Crystal record: TaMo2W3Al2 (C2)

TaMo2W3Al2 was built from Ta3W3Al2 (R32; itself made from Nb3Mo3Al2 by substitution) by replacing 66.7% of the Ta by Nb in an ordered pattern, then replacing Nb by Mo.

VASP relaxed the cell in r2SCAN, with PBE PAW potentials (Al, Mo_sv, Ta_pv, W_sv), a 450 eV cutoff, Gaussian smearing of 0.1 eV. A copy was also relaxed with the machine-learned potential PET-OMat-S.

Computing times, on virtual CPUs of a shared Intel Xeon server
Method | k-points | One run
r2SCAN (VASP) | 7×7×7 | not given
r2SCAN (GPAW) | 7×7×7 | 4.4 min on 8 CPUs
revTPSS (VASP) | 7×7×7 | not given
PET-OMat-S | n/a | under 1 s on 1 CPU
One run is the wall time to compute the 8-atom cell from scratch, at fixed geometry with those k-points, plus any analysis of its bands, orbitals and charges, which differs between methods.

The density of states is a broadened average over interpolated bands, and can be 20% or more from the value at the Fermi level itself.

data_TaMo2W3Al2
_symmetry_space_group_name_H-M 'C2'
_symmetry_Int_Tables_number 5
_cell_length_a 7.057
_cell_length_b 7.058
_cell_length_c 5.015
_cell_angle_alpha 90
_cell_angle_beta 90.03
_cell_angle_gamma 90
loop_
_atom_site_label
_atom_site_fract_x
_atom_site_fract_y
_atom_site_fract_z
Al1 0.2508 0 0.2485
Mo1 0.1256 0.3746 0.2492
Ta1 0 0.7509 0.5
W1 0.1244 0.1244 0.7506
W2 0 0.7511 0

Property | Method and value
Formation energy (eV/atom) | r2SCAN gives −0.182, PET-OMat-S gives −0.109
Volume per atom (Å³) | r2SCAN gives 15.61, PET-OMat-S gives 15.86
Bulk modulus (GPa) | PET-OMat-S gives 211
Density of states at E_F (states/eV per atom) | r2SCAN gives 0.30

It has no band gap in r2SCAN, and the states at the Fermi level are mainly W d and Mo d.

At 0 K, PET-OMat-S finds no imaginary vibration in a supercell of 64 atoms.